Relaxed structures: HfNbC2

One point defect at a time was put into HfNbC2: Nb vacancy; Hf vacancy. The perfect cell has 32 atoms. Its lattice was held, and the atoms relaxed.

A neutral Nb vacancy in HfNbC2 (Pmmn), 32-atom cell, relaxed in PBE (GPAW):
{"group": "Fmm2", "cell": {"a": 9.14, "b": 12.881, "c": 12.907}, "sites": [["C", "8b", 0.25, 0.25, 0.1842], ["C", "8b", 0.25, 0.25, 0.4403], ["C", "8c", 0, 0.1241, 0.0598], ["C", "8c", 0, 0.1241, 0.8154], ["C", "8c", 0, 0.1289, 0.5612], ["C", "8c", 0, 0.1314, 0.3122], ["C", "8d", 0.2389, 0, 0.943], ["C", "8d", 0.25, 0, 0.6844], ["Hf", "4a", 0, 0, 0.1895], ["Hf", "4a", 0, 0, 0.6835], ["Hf", "8c", 0, 0.2498, 0.1864], ["Hf", "16e", 0.248, 0.1241, 0.3147], ["Nb", "4a", 0, 0, 0.9385], ["Nb", "8c", 0, 0.2453, 0.4372], ["Nb", "16e", 0.248, 0.1236, 0.5607]]}

A neutral Hf vacancy in HfNbC2 (Pmmn), 32-atom cell, relaxed in PBE (GPAW):
{"group": "Fmm2", "cell": {"a": 9.14, "b": 12.881, "c": 12.907}, "sites": [["C", "8b", 0.25, 0.25, 0.1845], ["C", "8b", 0.25, 0.25, 0.4398], ["C", "8c", 0, 0.1254, 0.5602], ["C", "8c", 0, 0.1261, 0.8156], ["C", "8c", 0, 0.1263, 0.0566], ["C", "8c", 0, 0.1292, 0.3228], ["C", "8d", 0.2451, 0, 0.6811], ["C", "8d", 0.2499, 0, 0.4403], ["Hf", "4a", 0, 0, 0.6869], ["Hf", "8c", 0, 0.2472, 0.1862], ["Hf", "16e", 0.2474, 0.1237, 0.3117], ["Nb", "4a", 0, 0, 0.4363], ["Nb", "4a", 0, 0, 0.9425], ["Nb", "8c", 0, 0.249, 0.4373], ["Nb", "16e", 0.2461, 0.1226, 0.0631]]}
